Trigonal GaAl3P3Sb from first principles

The starting structure is that of AlP (P6_3mc), with 1/4 of the Al replaced by Ga and 1/4 of the P replaced by Sb in one ordered arrangement.

How was it computed?
The geometry is from r2SCAN (our DFT code, 500 eV cutoff) under symmetry constraints. Values from the hybrid HSE06 (our DFT code) and PBEsol (our DFT code) follow a separate relaxation.

Computing times, on virtual CPUs of a shared AMD EPYC server
Method | k-points | One run
r2SCAN (our DFT code) | 11×11×3 | 70 s on 1 CPU
r2SCAN (VASP) | 11×11×3 | not given
PBEsol (our DFT code) | 11×11×3 | 40 s on 1 CPU
MS2 (VASP) | 11×11×3 | not given
TASK (VASP) | 11×11×3 | not given
PBE0 (our DFT code) | 6×6×2 | 53 s on 2 CPUs
HSE06 (our DFT code) | 10×10×3 | 59 s on 6 CPUs
One run is the wall time to compute the 8-atom cell from scratch, at fixed geometry with those k-points, plus any analysis of its bands, orbitals and charges, which differs between methods. Semilocal runs correct the energies, forces and stresses of PBE0 (our DFT code) for a coarse k-mesh, and a single run's time leaves them out.

Spin-orbit coupling is left out of the properties listed below, though the crystal holds Sb. The formation energy's elemental references include orthorhombic P.

What does the calculation predict?
Band gap (eV): r2SCAN gives 0.25, HSE06 gives 0.58, PBEsol gives 0.00
Formation energy (eV/atom): r2SCAN gives −0.495, HSE06 gives −0.495, PBEsol gives −0.354
Volume per atom (Å³): r2SCAN gives 22.51, HSE06 gives 22.49, PBEsol gives 22.34
Bulk modulus (GPa): HSE06 gives 78, PBEsol gives 74

The r2SCAN gap is so narrow that the bands may be crossed or inverted. PBE0 typically makes a semiconductor's gap 0.5 eV too wide. The hybrid PBE0 in our DFT code disagrees on the band gap, giving 1.23 eV.

What is known of its stability?
At 0 K, r2SCAN finds no imaginary vibration at the zone centre.

Where are the atoms?
The crystal is trigonal (P3m1). Its primitive cell in extended XYZ format, in Å:
8
Lattice="3.9741 0 0 -1.9871 3.4417 0 0 0 13.165" pbc="T T T"
Al 1.987 1.147 0.249
Al 1.987 1.147 6.514
Al 0 0 9.64
P 1.987 1.147 2.622
P 0 0 5.766
P 1.987 1.147 8.9
Ga 0 0 3.384
Sb 0 0 12.292